Relaxed structures: Zr3Ti2Si3

In Zr3Ti2Si3, every Zr atom was replaced by Nb or Hf. Each began in the structure of Zr3Ti2Si3, and the atoms and the lattice relaxed within its symmetry.

Nb3Ti2Si3 (P63/mcm), relaxed in PBEsol (GPAW):
{"group": "P6_3/mcm", "cell": {"a": 7.469, "c": 5.073}, "sites": [["Nb", "6g", 0, 0.246, 0.75], ["Si", "6g", 0, 0.3983, 0.25], ["Ti", "4d", "1/3", "2/3", 0]]}

Hf3Ti2Si3 (P63/mcm), relaxed in PBEsol (GPAW):
{"group": "P6_3/mcm", "cell": {"a": 7.679, "c": 5.223}, "sites": [["Hf", "6g", 0, 0.2497, 0.75], ["Si", "6g", 0, 0.3986, 0.25], ["Ti", "4d", "1/3", "2/3", 0]]}

Nb3Ti2Si3 (P63/mcm), held on the lattice of Zr3Ti2Si3, relaxed in r2SCAN (VASP):
{"group": "P6_3/mcm", "cell": {"a": 7.794, "c": 5.327}, "sites": [["Nb", "6g", 0, 0.2564, 0.75], ["Si", "6g", 0, 0.3918, 0.25], ["Ti", "4d", "1/3", "2/3", 0]]}

Nb3Ti2Si3 (P63/mcm), held on the lattice of Zr3Ti2Si3, relaxed in PBEsol (GPAW):
{"group": "P6_3/mcm", "cell": {"a": 7.735, "c": 5.269}, "sites": [["Nb", "6g", 0, 0.2542, 0.75], ["Si", "6g", 0, 0.3929, 0.25], ["Ti", "4d", "1/3", "2/3", 0]]}
